Relaxed structures: Ta3Si

A uniaxial stress strained Ta3Si along [001]. Positive strain is tensile. The atoms and the rest of the lattice relaxed, so that the only stress is the imposed one.

Ta3Si (P42/n), relaxed in r2SCAN:
{"group": "P4_2/n", "origin": 2, "cell": {"a": 10.17, "c": 5.191}, "sites": [["Si", "8g", 0.045, 0.2194, 0.5307], ["Ta", "8g", 0.0363, 0.563, 0.2357], ["Ta", "8g", 0.1041, 0.2312, 0.0241], ["Ta", "8g", 0.1495, 0.6641, 0.719]]}

Ta3Si (P42/n), relaxed in PBEsol:
{"group": "P4_2/n", "origin": 2, "cell": {"a": 10.125, "c": 5.16}, "sites": [["Si", "8g", 0.045, 0.2201, 0.5306], ["Ta", "8g", 0.0365, 0.5624, 0.2367], ["Ta", "8g", 0.1037, 0.2318, 0.0247], ["Ta", "8g", 0.15, 0.6644, 0.7195]]}

Ta3Si (P42/n), -1.6% uniaxial strain along [001], relaxed in r2SCAN:
{"group": "P4_2/n", "origin": 2, "cell": {"a": 10.219, "c": 5.109}, "sites": [["Si", "8g", 0.0445, 0.2203, 0.5288], ["Ta", "8g", 0.0367, 0.5623, 0.2378], ["Ta", "8g", 0.1051, 0.2326, 0.0222], ["Ta", "8g", 0.1503, 0.6645, 0.7223]]}

Ta3Si (P42/n), -1.6% uniaxial strain along [001], relaxed in PBEsol:
{"group": "P4_2/n", "origin": 2, "cell": {"a": 10.175, "c": 5.077}, "sites": [["Si", "8g", 0.0445, 0.2215, 0.5282], ["Ta", "8g", 0.037, 0.5614, 0.2387], ["Ta", "8g", 0.1048, 0.2338, 0.0224], ["Ta", "8g", 0.1509, 0.6646, 0.723]]}

Ta3Si (P42/n), -0.8% uniaxial strain along [001], relaxed in r2SCAN:
{"group": "P4_2/n", "origin": 2, "cell": {"a": 10.194, "c": 5.15}, "sites": [["Si", "8g", 0.0448, 0.2198, 0.5297], ["Ta", "8g", 0.0365, 0.5627, 0.2366], ["Ta", "8g", 0.1046, 0.2319, 0.0231], ["Ta", "8g", 0.1499, 0.6643, 0.7206]]}

Ta3Si (P42/n), -0.8% uniaxial strain along [001], relaxed in PBEsol:
{"group": "P4_2/n", "origin": 2, "cell": {"a": 10.15, "c": 5.119}, "sites": [["Si", "8g", 0.0448, 0.2207, 0.5295], ["Ta", "8g", 0.0367, 0.562, 0.2376], ["Ta", "8g", 0.1042, 0.2327, 0.0236], ["Ta", "8g", 0.1504, 0.6646, 0.7211]]}

Ta3Si (P42/n), +0.8% uniaxial strain along [001], relaxed in r2SCAN:
{"group": "P4_2/n", "origin": 2, "cell": {"a": 10.146, "c": 5.233}, "sites": [["Si", "8g", 0.0452, 0.2189, 0.5318], ["Ta", "8g", 0.0361, 0.5634, 0.2349], ["Ta", "8g", 0.1035, 0.2305, 0.0254], ["Ta", "8g", 0.1491, 0.664, 0.7174]]}

Ta3Si (P42/n), +0.8% uniaxial strain along [001], relaxed in PBEsol:
{"group": "P4_2/n", "origin": 2, "cell": {"a": 10.1, "c": 5.201}, "sites": [["Si", "8g", 0.0453, 0.2199, 0.5314], ["Ta", "8g", 0.0363, 0.5626, 0.2359], ["Ta", "8g", 0.103, 0.2313, 0.0256], ["Ta", "8g", 0.1497, 0.6642, 0.7183]]}

Ta3Si (P42/n), +1.6% uniaxial strain along [001], relaxed in r2SCAN:
{"group": "P4_2/n", "origin": 2, "cell": {"a": 10.123, "c": 5.275}, "sites": [["Si", "8g", 0.0455, 0.2185, 0.5329], ["Ta", "8g", 0.036, 0.5637, 0.2342], ["Ta", "8g", 0.103, 0.2298, 0.0268], ["Ta", "8g", 0.1487, 0.6639, 0.716]]}

Ta3Si (P42/n), +1.6% uniaxial strain along [001], relaxed in PBEsol:
{"group": "P4_2/n", "origin": 2, "cell": {"a": 10.079, "c": 5.242}, "sites": [["Si", "8g", 0.0455, 0.2192, 0.5324], ["Ta", "8g", 0.0361, 0.5632, 0.2352], ["Ta", "8g", 0.1026, 0.2305, 0.0268], ["Ta", "8g", 0.1492, 0.6641, 0.7169]]}

Ta3Si (P42/n), +1.6% uniaxial strain along [001], other dimensions held, relaxed in r2SCAN:
{"group": "P4_2/n", "origin": 2, "cell": {"a": 10.172, "c": 5.275}, "sites": [["Si", "8g", 0.0454, 0.2186, 0.5324], ["Ta", "8g", 0.036, 0.5638, 0.2342], ["Ta", "8g", 0.1032, 0.23, 0.0261], ["Ta", "8g", 0.1489, 0.6638, 0.7164]]}

Ta3Si (P42/n), +1.6% uniaxial strain along [001], other dimensions held, relaxed in PBEsol:
{"group": "P4_2/n", "origin": 2, "cell": {"a": 10.125, "c": 5.242}, "sites": [["Si", "8g", 0.0454, 0.2195, 0.5319], ["Ta", "8g", 0.0362, 0.563, 0.2352], ["Ta", "8g", 0.1026, 0.2308, 0.0263], ["Ta", "8g", 0.1494, 0.6641, 0.7173]]}
